Relaxed structures: MgYCu4

In MgYCu4, every Mg atom was replaced by Li, Ca or In. Each began in the structure of MgYCu4, and the atoms and the lattice relaxed within its symmetry.

MgYCu4 (F-43m), relaxed in rSCAN (VASP):
{"group": "F-43m", "cell": {"a": 7.171}, "sites": [["Cu", "16e", 0.1236, 0.1236, 0.6236], ["Mg", "4c", 0.25, 0.25, 0.25], ["Y", "4a", 0, 0, 0]]}

LiYCu4 (F-43m), relaxed in r2SCAN (our DFT code):
{"group": "F-43m", "cell": {"a": 7.09}, "sites": [["Cu", "16e", 0.1234, 0.1234, 0.6234], ["Li", "4c", 0.25, 0.25, 0.25], ["Y", "4a", 0, 0, 0]]}

LiYCu4 (F-43m), relaxed in LDA (Quantum ESPRESSO):
{"group": "F-43m", "cell": {"a": 6.943}, "sites": [["Cu", "16e", 0.1236, 0.1236, 0.6236], ["Li", "4c", 0.25, 0.25, 0.25], ["Y", "4a", 0, 0, 0]]}

LiYCu4 (F-43m), relaxed in rSCAN (VASP):
{"group": "F-43m", "cell": {"a": 7.092}, "sites": [["Cu", "16e", 0.1235, 0.1235, 0.6235], ["Li", "4c", 0.25, 0.25, 0.25], ["Y", "4a", 0, 0, 0]]}

LiYCu4 (F-43m), relaxed in r2SCAN-L (VASP):
{"group": "F-43m", "cell": {"a": 7.129}, "sites": [["Cu", "16e", 0.1235, 0.1235, 0.6235], ["Li", "4c", 0.25, 0.25, 0.25], ["Y", "4a", 0, 0, 0]]}

LiYCu4 (F-43m), relaxed in HSE06 (our DFT code):
{"group": "F-43m", "cell": {"a": 7.185}, "sites": [["Cu", "16e", 0.1235, 0.1235, 0.6235], ["Li", "4c", 0.25, 0.25, 0.25], ["Y", "4a", 0, 0, 0]]}

CaYCu4 (F-43m), relaxed in LDA (Quantum ESPRESSO):
{"group": "F-43m", "cell": {"a": 7.221}, "sites": [["Ca", "4c", 0.25, 0.25, 0.25], ["Cu", "16e", 0.1245, 0.1245, 0.6245], ["Y", "4a", 0, 0, 0]]}

CaYCu4 (F-43m), relaxed in rSCAN (VASP):
{"group": "F-43m", "cell": {"a": 7.408}, "sites": [["Ca", "4c", 0.25, 0.25, 0.25], ["Cu", "16e", 0.1244, 0.1244, 0.6244], ["Y", "4a", 0, 0, 0]]}

CaYCu4 (F-43m), relaxed in r2SCAN-L (VASP):
{"group": "F-43m", "cell": {"a": 7.426}, "sites": [["Ca", "4c", 0.25, 0.25, 0.25], ["Cu", "16e", 0.1244, 0.1244, 0.6244], ["Y", "4a", 0, 0, 0]]}

CaYCu4 (F-43m), relaxed in HSE06 (our DFT code):
{"group": "F-43m", "cell": {"a": 7.526}, "sites": [["Ca", "4c", 0.25, 0.25, 0.25], ["Cu", "16e", 0.1246, 0.1246, 0.6246], ["Y", "4a", 0, 0, 0]]}

InYCu4 (F-43m), relaxed in rSCAN (VASP):
{"group": "F-43m", "cell": {"a": 7.183}, "sites": [["Cu", "16e", 0.1246, 0.1246, 0.6246], ["In", "4c", 0.25, 0.25, 0.25], ["Y", "4a", 0, 0, 0]]}

InYCu4 (F-43m), relaxed in r2SCAN-L (VASP):
{"group": "F-43m", "cell": {"a": 7.221}, "sites": [["Cu", "16e", 0.1247, 0.1247, 0.6247], ["In", "4c", 0.25, 0.25, 0.25], ["Y", "4a", 0, 0, 0]]}

InYCu4 (F-43m), relaxed in HSE06 (our DFT code):
{"group": "F-43m", "cell": {"a": 7.243}, "sites": [["Cu", "16e", 0.1247, 0.1247, 0.6247], ["In", "4c", 0.25, 0.25, 0.25], ["Y", "4a", 0, 0, 0]]}
